Relaxed structures: BiSbGeO5

A uniaxial stress strained BiSbGeO5 along [001]. Positive strain is tensile. Indices refer to the conventional cell of the ordered crystal (Cm). The atoms and the rest of the lattice relaxed, so that the only stress is the imposed one.

BiSbGeO5 (Cm), relaxed in BEEF-vdW (VASP):
{"group": "Cm", "cell": {"a": 5.557, "b": 15.955, "c": 5.517, "beta": 91.17}, "sites": [["Bi", "4b", 0.214, 0.1657, 0.476], ["Ge", "2a", 0.1866, 0.5, 0.5472], ["Ge", "2a", 0.3146, 0, 0.0389], ["O", "2a", 0.0775, 0.5, 0.2366], ["O", "2a", 0.4119, 0, 0.7263], ["O", "4b", 0.0348, 0.2423, 0.781], ["O", "4b", 0.1584, 0.0943, 0.0906], ["O", "4b", 0.3399, 0.4054, 0.5982], ["O", "4b", 0.4546, 0.2592, 0.2683], ["Sb", "4b", 0.3029, 0.3295, 0.9742]]}

BiSbGeO5 (Cm), relaxed in r2SCAN+SOC (our DFT code):
{"group": "Cm", "cell": {"a": 5.388, "b": 15.992, "c": 5.427, "beta": 91.49}, "sites": [["Bi", "4b", 0.2754, 0.3317, 0.5188], ["Ge", "2a", 0.1943, 0.5, 0.9651], ["Ge", "2a", 0.3123, 0, 0.4519], ["O", "2a", 0.0849, 0.5, 0.2693], ["O", "2a", 0.4361, 0, 0.7574], ["O", "4b", 0.0516, 0.2338, 0.7289], ["O", "4b", 0.15, 0.0921, 0.4004], ["O", "4b", 0.3566, 0.4072, 0.9164], ["O", "4b", 0.4643, 0.2633, 0.2228], ["Sb", "4b", 0.1884, 0.1635, 0.0279]]}

BiSbGeO5 (Cm), relaxed in HSE06 (our DFT code):
{"group": "Cm", "cell": {"a": 5.414, "b": 15.954, "c": 5.454, "beta": 91.25}, "sites": [["Bi", "4b", 0.2839, 0.3323, 0.5239], ["Ge", "2a", 0.1925, 0.5, 0.9625], ["Ge", "2a", 0.3109, 0, 0.4509], ["O", "2a", 0.0781, 0.5, 0.263], ["O", "2a", 0.4411, 0, 0.7509], ["O", "4b", 0.0558, 0.2339, 0.73], ["O", "4b", 0.1468, 0.0916, 0.4022], ["O", "4b", 0.3564, 0.4075, 0.9147], ["O", "4b", 0.4608, 0.2634, 0.223], ["Sb", "4b", 0.185, 0.1649, 0.0298]]}

BiSbGeO5 (Cm), relaxed in r2SCAN0 (our DFT code):
{"group": "Cm", "cell": {"a": 5.3, "b": 16.057, "c": 5.401, "beta": 91.13}, "sites": [["Bi", "4b", 0.2792, 0.3327, 0.5206], ["Ge", "2a", 0.196, 0.5, 0.9657], ["Ge", "2a", 0.3068, 0, 0.4544], ["O", "2a", 0.0769, 0.5, 0.2649], ["O", "2a", 0.4427, 0, 0.7528], ["O", "4b", 0.0595, 0.2302, 0.7278], ["O", "4b", 0.1399, 0.0902, 0.4044], ["O", "4b", 0.3629, 0.4089, 0.917], ["O", "4b", 0.4603, 0.2668, 0.2218], ["Sb", "4b", 0.187, 0.1631, 0.0266]]}

BiSbGeO5 (Cm), +0.8% uniaxial strain along [001], relaxed in r2SCAN (our DFT code):
{"group": "Cm", "cell": {"a": 5.396, "b": 15.869, "c": 5.472, "beta": 91.38}, "sites": [["Bi", "4b", 0.2801, 0.3334, 0.5235], ["Ge", "2a", 0.1916, 0.5, 0.9627], ["Ge", "2a", 0.3116, 0, 0.4508], ["O", "2a", 0.0818, 0.5, 0.2654], ["O", "2a", 0.4375, 0, 0.7524], ["O", "4b", 0.0528, 0.2355, 0.731], ["O", "4b", 0.1502, 0.093, 0.4024], ["O", "4b", 0.3535, 0.4066, 0.914], ["O", "4b", 0.4606, 0.2621, 0.2218], ["Sb", "4b", 0.1917, 0.1663, 0.0287]]}

BiSbGeO5 (Cm), +0.8% uniaxial strain along [001], relaxed in PBEsol (our DFT code):
{"group": "Cm", "cell": {"a": 5.428, "b": 15.644, "c": 5.434, "beta": 91.35}, "sites": [["Bi", "4b", 0.2779, 0.3336, 0.5182], ["Ge", "2a", 0.1887, 0.5, 0.9631], ["Ge", "2a", 0.3138, 0, 0.4526], ["O", "2a", 0.0929, 0.5, 0.2767], ["O", "2a", 0.4218, 0, 0.7651], ["O", "4b", 0.038, 0.2419, 0.7337], ["O", "4b", 0.1593, 0.096, 0.3999], ["O", "4b", 0.3452, 0.4042, 0.911], ["O", "4b", 0.4706, 0.2568, 0.2233], ["Sb", "4b", 0.2004, 0.1689, 0.0225]]}

BiSbGeO5 (Cm), +0.8% uniaxial strain along [001], relaxed in r2SCAN+SOC (our DFT code):
{"group": "Cm", "cell": {"a": 5.385, "b": 15.953, "c": 5.471, "beta": 91.47}, "sites": [["Bi", "4b", 0.2779, 0.3321, 0.5214], ["Ge", "2a", 0.1931, 0.5, 0.9637], ["Ge", "2a", 0.3127, 0, 0.4509], ["O", "2a", 0.0826, 0.5, 0.2654], ["O", "2a", 0.4381, 0, 0.7533], ["O", "4b", 0.0529, 0.2338, 0.73], ["O", "4b", 0.1498, 0.0923, 0.4005], ["O", "4b", 0.3564, 0.4072, 0.916], ["O", "4b", 0.4616, 0.2634, 0.2229], ["Sb", "4b", 0.1881, 0.164, 0.0297]]}

BiSbGeO5 (Cm), +0.8% uniaxial strain along [001], relaxed in HSE06 (our DFT code):
{"group": "Cm", "cell": {"a": 5.41, "b": 15.924, "c": 5.5, "beta": 91.19}, "sites": [["Bi", "4b", 0.2871, 0.333, 0.5271], ["Ge", "2a", 0.1912, 0.5, 0.961], ["Ge", "2a", 0.3112, 0, 0.4499], ["O", "2a", 0.0755, 0.5, 0.2589], ["O", "2a", 0.4436, 0, 0.7465], ["O", "4b", 0.0576, 0.2338, 0.7312], ["O", "4b", 0.1466, 0.0918, 0.4029], ["O", "4b", 0.3562, 0.4076, 0.9139], ["O", "4b", 0.457, 0.2638, 0.2226], ["Sb", "4b", 0.1849, 0.1657, 0.0314]]}

BiSbGeO5 (Cm), +0.8% uniaxial strain along [001], relaxed in r2SCAN0 (our DFT code):
{"group": "Cm", "cell": {"a": 5.292, "b": 16.036, "c": 5.444, "beta": 91.1}, "sites": [["Bi", "4b", 0.2821, 0.3334, 0.5225], ["Ge", "2a", 0.1953, 0.5, 0.9648], ["Ge", "2a", 0.3073, 0, 0.4539], ["O", "2a", 0.0746, 0.5, 0.2614], ["O", "2a", 0.4457, 0, 0.749], ["O", "4b", 0.0609, 0.23, 0.7288], ["O", "4b", 0.1395, 0.0902, 0.4056], ["O", "4b", 0.3633, 0.4089, 0.9169], ["O", "4b", 0.4565, 0.2673, 0.2214], ["Sb", "4b", 0.1862, 0.1637, 0.0275]]}

BiSbGeO5 (Cm), +1.6% uniaxial strain along [001], relaxed in r2SCAN (our DFT code):
{"group": "Cm", "cell": {"a": 5.397, "b": 15.828, "c": 5.516, "beta": 91.35}, "sites": [["Bi", "4b", 0.2824, 0.3337, 0.5263], ["Ge", "2a", 0.1902, 0.5, 0.9613], ["Ge", "2a", 0.3123, 0, 0.4495], ["O", "2a", 0.0796, 0.5, 0.2614], ["O", "2a", 0.44, 0, 0.748], ["O", "4b", 0.054, 0.2356, 0.7322], ["O", "4b", 0.1503, 0.0932, 0.4025], ["O", "4b", 0.3529, 0.4065, 0.9135], ["O", "4b", 0.4584, 0.2622, 0.222], ["Sb", "4b", 0.191, 0.1667, 0.0306]]}

BiSbGeO5 (Cm), +1.6% uniaxial strain along [001], relaxed in PBEsol (our DFT code):
{"group": "Cm", "cell": {"a": 5.427, "b": 15.614, "c": 5.477, "beta": 91.37}, "sites": [["Bi", "4b", 0.2794, 0.3336, 0.5211], ["Ge", "2a", 0.1876, 0.5, 0.9616], ["Ge", "2a", 0.3145, 0, 0.4508], ["O", "2a", 0.0909, 0.5, 0.2725], ["O", "2a", 0.4241, 0, 0.7604], ["O", "4b", 0.0398, 0.2417, 0.7347], ["O", "4b", 0.1589, 0.096, 0.3993], ["O", "4b", 0.3454, 0.4042, 0.9103], ["O", "4b", 0.4689, 0.257, 0.2239], ["Sb", "4b", 0.1992, 0.1689, 0.0251]]}

BiSbGeO5 (Cm), +1.6% uniaxial strain along [001], relaxed in r2SCAN+SOC (our DFT code):
{"group": "Cm", "cell": {"a": 5.384, "b": 15.913, "c": 5.514, "beta": 91.46}, "sites": [["Bi", "4b", 0.2804, 0.3325, 0.5239], ["Ge", "2a", 0.1917, 0.5, 0.9624], ["Ge", "2a", 0.3133, 0, 0.4497], ["O", "2a", 0.0803, 0.5, 0.2616], ["O", "2a", 0.4404, 0, 0.7491], ["O", "4b", 0.0542, 0.2338, 0.731], ["O", "4b", 0.1499, 0.0925, 0.4006], ["O", "4b", 0.3558, 0.4071, 0.9156], ["O", "4b", 0.4594, 0.2635, 0.2231], ["Sb", "4b", 0.1874, 0.1645, 0.0314]]}

BiSbGeO5 (Cm), +1.6% uniaxial strain along [001], relaxed in HSE06 (our DFT code):
{"group": "Cm", "cell": {"a": 5.407, "b": 15.895, "c": 5.543, "beta": 91.13}, "sites": [["Bi", "4b", 0.2899, 0.3336, 0.5301], ["Ge", "2a", 0.1899, 0.5, 0.9595], ["Ge", "2a", 0.3118, 0, 0.4488], ["O", "2a", 0.073, 0.5, 0.2549], ["O", "2a", 0.4462, 0, 0.7421], ["O", "4b", 0.0591, 0.2338, 0.7325], ["O", "4b", 0.1466, 0.092, 0.4035], ["O", "4b", 0.3559, 0.4076, 0.9132], ["O", "4b", 0.4536, 0.264, 0.2222], ["Sb", "4b", 0.1846, 0.1664, 0.0331]]}

BiSbGeO5 (Cm), +1.6% uniaxial strain along [001], relaxed in r2SCAN0 (our DFT code):
{"group": "Cm", "cell": {"a": 5.289, "b": 16.01, "c": 5.488, "beta": 91.07}, "sites": [["Bi", "4b", 0.2848, 0.3339, 0.5242], ["Ge", "2a", 0.1943, 0.5, 0.9638], ["Ge", "2a", 0.3079, 0, 0.4533], ["O", "2a", 0.0721, 0.5, 0.2579], ["O", "2a", 0.4487, 0, 0.7452], ["O", "4b", 0.0619, 0.23, 0.7299], ["O", "4b", 0.1396, 0.0903, 0.4066], ["O", "4b", 0.3631, 0.4089, 0.9168], ["O", "4b", 0.4539, 0.2675, 0.2213], ["Sb", "4b", 0.1852, 0.1641, 0.0282]]}

BiSbGeO5 (Cm), +2.4% uniaxial strain along [001], relaxed in r2SCAN (our DFT code):
{"group": "Cm", "cell": {"a": 5.395, "b": 15.795, "c": 5.559, "beta": 91.3}, "sites": [["Bi", "4b", 0.2847, 0.3341, 0.5294], ["Ge", "2a", 0.1887, 0.5, 0.9598], ["Ge", "2a", 0.3129, 0, 0.4482], ["O", "2a", 0.0774, 0.5, 0.2576], ["O", "2a", 0.4422, 0, 0.7437], ["O", "4b", 0.0555, 0.2355, 0.7335], ["O", "4b", 0.1504, 0.0934, 0.4026], ["O", "4b", 0.3524, 0.4064, 0.9126], ["O", "4b", 0.4555, 0.2624, 0.2219], ["Sb", "4b", 0.1908, 0.1672, 0.0326]]}

BiSbGeO5 (Cm), +2.4% uniaxial strain along [001], relaxed in PBEsol (our DFT code):
{"group": "Cm", "cell": {"a": 5.429, "b": 15.58, "c": 5.52, "beta": 91.39}, "sites": [["Bi", "4b", 0.2809, 0.3336, 0.5243], ["Ge", "2a", 0.1864, 0.5, 0.9601], ["Ge", "2a", 0.3152, 0, 0.449], ["O", "2a", 0.0889, 0.5, 0.2682], ["O", "2a", 0.4265, 0, 0.7556], ["O", "4b", 0.0416, 0.2415, 0.7357], ["O", "4b", 0.1585, 0.0961, 0.3986], ["O", "4b", 0.3453, 0.4042, 0.9097], ["O", "4b", 0.467, 0.2572, 0.2245], ["Sb", "4b", 0.1981, 0.1689, 0.028]]}

BiSbGeO5 (Cm), +2.4% uniaxial strain along [001], relaxed in BEEF-vdW (VASP):
{"group": "Cm", "cell": {"a": 5.56, "b": 15.874, "c": 5.649, "beta": 91.14}, "sites": [["Bi", "4b", 0.2915, 0.3346, 0.5344], ["Ge", "2a", 0.1816, 0.5, 0.9558], ["Ge", "2a", 0.3153, 0, 0.447], ["O", "2a", 0.0816, 0.5, 0.2603], ["O", "2a", 0.429, 0, 0.7489], ["O", "4b", 0.0506, 0.2404, 0.7355], ["O", "4b", 0.1593, 0.0949, 0.4001], ["O", "4b", 0.3411, 0.4058, 0.9068], ["O", "4b", 0.4588, 0.2582, 0.22], ["Sb", "4b", 0.1949, 0.1711, 0.0343]]}

BiSbGeO5 (Cm), +2.4% uniaxial strain along [001], relaxed in r2SCAN+SOC (our DFT code):
{"group": "Cm", "cell": {"a": 5.382, "b": 15.875, "c": 5.558, "beta": 91.43}, "sites": [["Bi", "4b", 0.2828, 0.3329, 0.5266], ["Ge", "2a", 0.1903, 0.5, 0.9611], ["Ge", "2a", 0.314, 0, 0.4485], ["O", "2a", 0.0781, 0.5, 0.2578], ["O", "2a", 0.4426, 0, 0.745], ["O", "4b", 0.0557, 0.2339, 0.7321], ["O", "4b", 0.15, 0.0927, 0.4006], ["O", "4b", 0.3552, 0.407, 0.9151], ["O", "4b", 0.4568, 0.2636, 0.2233], ["Sb", "4b", 0.1869, 0.1649, 0.0333]]}

BiSbGeO5 (Cm), +2.4% uniaxial strain along [001], relaxed in HSE06 (our DFT code):
{"group": "Cm", "cell": {"a": 5.405, "b": 15.868, "c": 5.587, "beta": 91.05}, "sites": [["Bi", "4b", 0.2929, 0.3343, 0.5336], ["Ge", "2a", 0.1885, 0.5, 0.9578], ["Ge", "2a", 0.3124, 0, 0.4476], ["O", "2a", 0.0705, 0.5, 0.2509], ["O", "2a", 0.4488, 0, 0.7377], ["O", "4b", 0.0606, 0.2339, 0.7339], ["O", "4b", 0.1468, 0.0921, 0.4041], ["O", "4b", 0.3554, 0.4076, 0.9121], ["O", "4b", 0.4495, 0.2644, 0.2216], ["Sb", "4b", 0.1847, 0.1672, 0.0349]]}

BiSbGeO5 (Cm), +2.4% uniaxial strain along [001], relaxed in r2SCAN0 (our DFT code):
{"group": "Cm", "cell": {"a": 5.281, "b": 15.998, "c": 5.531, "beta": 91.01}, "sites": [["Bi", "4b", 0.2874, 0.3344, 0.5262], ["Ge", "2a", 0.1933, 0.5, 0.9629], ["Ge", "2a", 0.3086, 0, 0.4528], ["O", "2a", 0.07, 0.5, 0.2546], ["O", "2a", 0.4513, 0, 0.7417], ["O", "4b", 0.0632, 0.2297, 0.7309], ["O", "4b", 0.1396, 0.0904, 0.4077], ["O", "4b", 0.3631, 0.4089, 0.9164], ["O", "4b", 0.4507, 0.2681, 0.2211], ["Sb", "4b", 0.1844, 0.1646, 0.029]]}

BiSbGeO5 (Cm), +2.4% uniaxial strain along [001], other dimensions held, relaxed in r2SCAN (our DFT code):
{"group": "Cm", "cell": {"a": 5.398, "b": 15.904, "c": 5.559, "beta": 91.43}, "sites": [["Bi", "4b", 0.2854, 0.3339, 0.5295], ["Ge", "2a", 0.1898, 0.5, 0.9597], ["Ge", "2a", 0.3123, 0, 0.4477], ["O", "2a", 0.076, 0.5, 0.2564], ["O", "2a", 0.4435, 0, 0.7428], ["O", "4b", 0.0572, 0.2347, 0.7332], ["O", "4b", 0.1489, 0.0927, 0.4026], ["O", "4b", 0.3537, 0.407, 0.913], ["O", "4b", 0.4549, 0.2633, 0.2222], ["Sb", "4b", 0.1892, 0.1668, 0.0334]]}

BiSbGeO5 (Cm), +2.4% uniaxial strain along [001], other dimensions held, relaxed in PBEsol (our DFT code):
{"group": "Cm", "cell": {"a": 5.428, "b": 15.677, "c": 5.52, "beta": 91.34}, "sites": [["Bi", "4b", 0.2815, 0.3336, 0.5256], ["Ge", "2a", 0.187, 0.5, 0.9592], ["Ge", "2a", 0.3146, 0, 0.4484], ["O", "2a", 0.088, 0.5, 0.267], ["O", "2a", 0.4272, 0, 0.7547], ["O", "4b", 0.0434, 0.2407, 0.7356], ["O", "4b", 0.1574, 0.0956, 0.3986], ["O", "4b", 0.3462, 0.4047, 0.9092], ["O", "4b", 0.4654, 0.2579, 0.2245], ["Sb", "4b", 0.1977, 0.169, 0.0292]]}

BiSbGeO5 (Cm), +2.4% uniaxial strain along [001], other dimensions held, relaxed in r2SCAN+SOC (our DFT code):
{"group": "Cm", "cell": {"a": 5.389, "b": 15.988, "c": 5.558, "beta": 91.53}, "sites": [["Bi", "4b", 0.2831, 0.3324, 0.5261], ["Ge", "2a", 0.1911, 0.5, 0.9611], ["Ge", "2a", 0.3134, 0, 0.4481], ["O", "2a", 0.0768, 0.5, 0.2569], ["O", "2a", 0.444, 0, 0.7443], ["O", "4b", 0.0572, 0.2329, 0.7318], ["O", "4b", 0.1486, 0.0919, 0.4005], ["O", "4b", 0.3563, 0.4075, 0.9158], ["O", "4b", 0.4575, 0.2644, 0.224], ["Sb", "4b", 0.1847, 0.1641, 0.0338]]}

BiSbGeO5 (Cm), +2.4% uniaxial strain along [001], other dimensions held, relaxed in HSE06 (our DFT code):
{"group": "Cm", "cell": {"a": 5.413, "b": 15.95, "c": 5.587, "beta": 91.28}, "sites": [["Bi", "4b", 0.2934, 0.3337, 0.5322], ["Ge", "2a", 0.1893, 0.5, 0.9583], ["Ge", "2a", 0.312, 0, 0.4473], ["O", "2a", 0.0691, 0.5, 0.2501], ["O", "2a", 0.45, 0, 0.7373], ["O", "4b", 0.0618, 0.2331, 0.7335], ["O", "4b", 0.1455, 0.0915, 0.404], ["O", "4b", 0.3563, 0.408, 0.9134], ["O", "4b", 0.4509, 0.265, 0.2226], ["Sb", "4b", 0.182, 0.1663, 0.0351]]}

BiSbGeO5 (Cm), +2.4% uniaxial strain along [001], other dimensions held, relaxed in r2SCAN0 (our DFT code):
{"group": "Cm", "cell": {"a": 5.294, "b": 16.063, "c": 5.531, "beta": 91.14}, "sites": [["Bi", "4b", 0.2887, 0.3343, 0.5254], ["Ge", "2a", 0.1934, 0.5, 0.963], ["Ge", "2a", 0.3082, 0, 0.4525], ["O", "2a", 0.068, 0.5, 0.2535], ["O", "2a", 0.4525, 0, 0.7408], ["O", "4b", 0.0636, 0.2293, 0.731], ["O", "4b", 0.1387, 0.09, 0.4081], ["O", "4b", 0.3632, 0.4093, 0.9174], ["O", "4b", 0.4518, 0.2685, 0.2215], ["Sb", "4b", 0.1829, 0.1642, 0.029]]}
